Computed properties of Cr3Mn3Bi2 (P-6m2)

This crystal was derived from Cr3Fe3Bi2 (P-6m2; itself made from Mn3Sn by substitution) by replacing Fe by Mn.

The geometry is from PBE (VASP, 500 eV cutoff) under symmetry constraints. Values from the machine-learned potential MACE-MPA-0 follow a separate relaxation.

Computing times, on virtual CPUs of a shared server
Method | k-points | One run
PBE (VASP) | 7×7×8 | 2.8 min on 4 CPUs
LAK (VASP) | 7×7×8 | 19 min on 8 CPUs
MACE-MPA-0 | n/a | under 1 s on 1 CPU
One run is the wall time to compute the 8-atom cell from scratch, at fixed geometry with those k-points, plus any analysis of its bands, orbitals and charges, which differs between methods.

The density of states is a broadened average over interpolated bands, and can be 20% or more from the value at the Fermi level itself. The formation energy's elemental references include antiferromagnetic fcc Mn. The spins were started parallel, and another order may lie lower.

The crystal is hexagonal (P-6m2). Its primitive cell in POSCAR format:
Cr3Mn3Bi2
1.0
5.7506 0 0
-2.8753 4.9802 0
0 0 4.4017
Cr Mn Bi
3 3 2
Direct
0.1286 0.2573 0
0.7427 0.8714 0
0.1286 0.8714 0
0.8553 0.7106 0.5
0.2894 0.1447 0.5
0.8553 0.1447 0.5
0.6667 0.3333 0
0.3333 0.6667 0.5

Property | PBE | MACE-MPA-0
Formation energy (eV/atom) | 0.451 | 0.395
Spin moment per atom (μB) | 0.82 | n/a
Volume per atom (Å³) | 15.76 | 16.65
Bulk modulus (GPa) | n/a | 60
Density of states at E_F (states/eV per atom) | 0.89 | n/a

It has no band gap in PBE, and the states at the Fermi level are mainly Mn d and Cr d.

At 0 K, MACE-MPA-0 finds no imaginary vibration in a supercell of 64 atoms. In PBE it is unstable against its elements.